Relaxed structures: Ge5Si

One point defect at a time was put into Ge5Si: Ge vacancy (next to 3 Ge and 1 Si); Ge vacancy (next to 2 Ge and 2 Si). The perfect cell has 30 atoms. Its lattice was held, and the atoms relaxed.

Ge5Si (Cm), relaxed in PBE (GPAW):
{"group": "Cm", "cell": {"a": 6.995, "b": 12.118, "c": 4.042, "beta": 125.3}, "sites": [["Ge", "2a", 0.0081, 0.5, 0.0081], ["Ge", "4b", 0.25, 0.1662, 0.75], ["Ge", "4b", 0.4959, 0.3362, 0.996], ["Si", "2a", 0.25, 0.5, 0.7499]]}

A neutral Ge vacancy (next to 3 Ge and 1 Si) in Ge5Si (Cm), 30-atom cell, relaxed in PBE (GPAW):
29
Lattice="6.0634 6.0591 2.8542 6.0634 -6.0591 2.8542 8.0845 0 -5.7084" pbc="T T T"
Ge 10.094 -2.031 -4.266
Ge 10.125 2.036 -4.299
Ge 14.089 -4.068 -2.801
Ge 6.059 0.042 -2.818
Ge 10.147 -0.015 -2.782
Ge 14.133 -0.027 -2.751
Si 4.037 -0.024 -1.439
Si 8.092 -0.002 -1.429
Si 16.203 -0.031 -1.435
Ge 12.071 4.048 -1.429
Si 12.133 -0.129 -1.323
Ge 12.115 -3.806 -1.23
Ge 4.054 2.024 -0.093
Ge 8.044 2.021 -0.066
Ge 4.068 -1.986 -0.003
Ge 8.218 -1.987 -0.012
Ge 16.042 -1.993 0.005
Ge 12.121 1.947 -0.022
Ge 16.234 1.978 0.014
Ge 10.477 -2.018 1.234
Ge 13.803 -1.999 1.284
Ge 6.037 1.98 1.426
Ge 10.095 2.033 1.421
Ge 14.165 2.013 1.427
Ge 6.146 -2.033 1.453
Ge 10.122 -0.048 2.836
Ge 6.025 4.064 2.816
Ge 14.104 -0.024 2.879
Si 12.095 0.021 4.29

A neutral Ge vacancy (next to 2 Ge and 2 Si) in Ge5Si (Cm), 30-atom cell, spin-polarized, relaxed in PBE (GPAW):
29
Lattice="6.0634 6.0591 2.8542 6.0634 -6.0591 2.8542 8.0845 0 -5.7084" pbc="T T T"
Ge 10.111 -1.982 -4.307
Ge 10.111 1.982 -4.307
Ge 6.051 0 -2.828
Ge 10.102 0 -2.792
Ge 14.172 0 -2.81
Si 16.297 0 -1.582
Ge 12.104 -4.022 -1.433
Si 4.039 0 -1.439
Si 8.072 0 -1.411
Si 12.147 0 -1.393
Ge 12.104 4.022 -1.433
Ge 4.04 -2.03 -0.058
Ge 16.184 -1.959 -0.101
Ge 4.04 2.03 -0.058
Ge 16.184 1.959 -0.101
Ge 8.161 -1.966 0.027
Ge 12.063 -1.973 0.05
Ge 8.161 1.966 0.027
Ge 12.063 1.973 0.05
Ge 6.066 -2.006 1.403
Ge 14.172 -2.011 1.408
Ge 6.066 2.006 1.403
Ge 14.172 2.011 1.408
Ge 10.103 -1.742 1.671
Ge 10.103 1.742 1.671
Ge 6.028 -4.092 2.778
Ge 6.028 4.092 2.778
Ge 14.127 0 2.892
Si 12.014 0 4.158
